Relaxed structures: Ga2S2Te

A uniaxial stress strained Ga2S2Te along [100]. Positive strain is tensile. The atoms and the rest of the lattice relaxed, so that the only stress is the imposed one.

Ga2S2Te (I41md), -0.5% uniaxial strain along [100], relaxed in PBEsol (VASP):
{"group": "Imm2", "cell": {"a": 7.022, "b": 7.063, "c": 10.099}, "sites": [["Ga", "4c", 0.2229, 0, 0.0001], ["Ga", "4d", 0, 0.2774, 0.7504], ["S", "4c", 0.2444, 0.5, 0.7257], ["S", "4d", 0, 0.2439, 0.9758], ["Te", "2a", 0, 0, 0.5871], ["Te", "2b", 0, 0.5, 0.3357]]}

Ga2S2Te (I41md), -0.5% uniaxial strain along [100], relaxed in r2SCAN (VASP):
{"group": "Imm2", "cell": {"a": 7.095, "b": 7.136, "c": 10.23}, "sites": [["Ga", "4c", 0.2222, 0, 0.0002], ["Ga", "4d", 0, 0.278, 0.7504], ["S", "4c", 0.2409, 0.5, 0.7232], ["S", "4d", 0, 0.2404, 0.9733], ["Te", "2a", 0, 0, 0.5919], ["Te", "2b", 0, 0.5, 0.3407]]}

Ga2S2Te (I41md), +0.5% uniaxial strain along [100], relaxed in PBEsol (VASP):
{"group": "Imm2", "cell": {"a": 7.051, "b": 7.092, "c": 10.078}, "sites": [["Ga", "4c", 0.2226, 0.5, 0.7501], ["Ga", "4d", 0, 0.2223, 0.9999], ["S", "4c", 0.2432, 0, 0.0242], ["S", "4d", 0, 0.2573, 0.774], ["Te", "2a", 0, 0, 0.4142], ["Te", "2b", 0, 0.5, 0.1628]]}

Ga2S2Te (I41md), +0.5% uniaxial strain along [100], relaxed in r2SCAN (VASP):
{"group": "Imm2", "cell": {"a": 7.126, "b": 7.166, "c": 10.206}, "sites": [["Ga", "4c", 0.2219, 0.5, 0.75], ["Ga", "4d", 0, 0.2217, 0.9999], ["S", "4c", 0.2398, 0, 0.0266], ["S", "4d", 0, 0.2608, 0.7765], ["Te", "2a", 0, 0, 0.4091], ["Te", "2b", 0, 0.5, 0.158]]}

Ga2S2Te (I41md), +1% uniaxial strain along [100], relaxed in PBEsol (VASP):
{"group": "Imm2", "cell": {"a": 7.045, "b": 7.127, "c": 10.067}, "sites": [["Ga", "4c", 0.2227, 0.5, 0.2496], ["Ga", "4d", 0, 0.222, 0.0002], ["S", "4c", 0.2429, 0, 0.9758], ["S", "4d", 0, 0.2582, 0.2262], ["Te", "2a", 0, 0, 0.5852], ["Te", "2b", 0, 0.5, 0.838]]}

Ga2S2Te (I41md), +1% uniaxial strain along [100], relaxed in r2SCAN (VASP):
{"group": "Imm2", "cell": {"a": 7.122, "b": 7.202, "c": 10.194}, "sites": [["Ga", "4c", 0.2219, 0.5, 0.2498], ["Ga", "4d", 0, 0.2214, 0.0001], ["S", "4c", 0.2395, 0, 0.9735], ["S", "4d", 0, 0.2616, 0.2236], ["Te", "2a", 0, 0, 0.5904], ["Te", "2b", 0, 0.5, 0.8426]]}

Ga2S2Te (I41md), +1% uniaxial strain along [100], other dimensions held, relaxed in HSE06 (VASP):
{"group": "Imm2", "cell": {"a": 7.14, "b": 7.211, "c": 10.253}, "sites": [["Ga", "4c", 0.2221, 0.5, 0.7502], ["Ga", "4d", 0, 0.2216, 0.9997], ["S", "4c", 0.238, 0, 0.0276], ["S", "4d", 0, 0.263, 0.7774], ["Te", "2a", 0, 0, 0.4078], ["Te", "2b", 0, 0.5, 0.1556]]}

Ga2S2Te (I41md), +1% uniaxial strain along [100], other dimensions held, relaxed in PBEsol (VASP):
{"group": "Imm2", "cell": {"a": 7.057, "b": 7.127, "c": 10.088}, "sites": [["Ga", "4c", 0.2226, 0.5, 0.2497], ["Ga", "4d", 0, 0.2221, 0.0001], ["S", "4c", 0.2426, 0, 0.9756], ["S", "4d", 0, 0.2583, 0.2259], ["Te", "2a", 0, 0, 0.586], ["Te", "2b", 0, 0.5, 0.8383]]}

Ga2S2Te (I41md), +1% uniaxial strain along [100], other dimensions held, relaxed in r2SCAN (VASP):
{"group": "Imm2", "cell": {"a": 7.131, "b": 7.202, "c": 10.22}, "sites": [["Ga", "4c", 0.2218, 0.5, 0.2498], ["Ga", "4d", 0, 0.2214, 0.0001], ["S", "4c", 0.2393, 0, 0.9731], ["S", "4d", 0, 0.2617, 0.2233], ["Te", "2a", 0, 0, 0.5911], ["Te", "2b", 0, 0.5, 0.8431]]}
